Relaxed structures: Ni2InGe

In Ni2InGe, every Ni atom was replaced by Co or Ag. Each began in the structure of Ni2InGe, and the atoms and the lattice relaxed within its symmetry.

Ni2InGe (Fm-3m), unstable to distortion according to a learned potential, relaxed in PBE (GPAW):
{"group": "Fm-3m", "cell": {"a": 6.134}, "sites": [["Ge", "4b", 0, 0, 0.5], ["In", "4a", 0, 0, 0], ["Ni", "8c", 0.25, 0.25, 0.25]]}

Co2InGe (Fm-3m), spin-polarized, unstable to distortion according to a learned potential, relaxed in PBE (GPAW):
{"group": "Fm-3m", "cell": {"a": 6.066}, "sites": [["Co", "8c", 0.25, 0.25, 0.25], ["Ge", "4b", 0, 0, 0.5], ["In", "4a", 0, 0, 0]]}

Ag2InGe (Fm-3m), unstable to distortion according to a learned potential, relaxed in PBE (GPAW):
{"group": "Fm-3m", "cell": {"a": 6.859}, "sites": [["Ag", "8c", 0.25, 0.25, 0.25], ["Ge", "4b", 0, 0, 0.5], ["In", "4a", 0, 0, 0]]}

Ag2InGe (Fm-3m), held on the lattice of Ni2InGe, relaxed in PBEsol (VASP):
{"group": "Fm-3m", "cell": {"a": 6.039}, "sites": [["Ag", "8c", 0.25, 0.25, 0.25], ["Ge", "4b", 0, 0, 0.5], ["In", "4a", 0, 0, 0]]}

Ag2InGe (Fm-3m), held on the lattice of Ni2InGe, relaxed in PBE (GPAW):
{"group": "Fm-3m", "cell": {"a": 6.134}, "sites": [["Ag", "8c", 0.25, 0.25, 0.25], ["Ge", "4b", 0, 0, 0.5], ["In", "4a", 0, 0, 0]]}
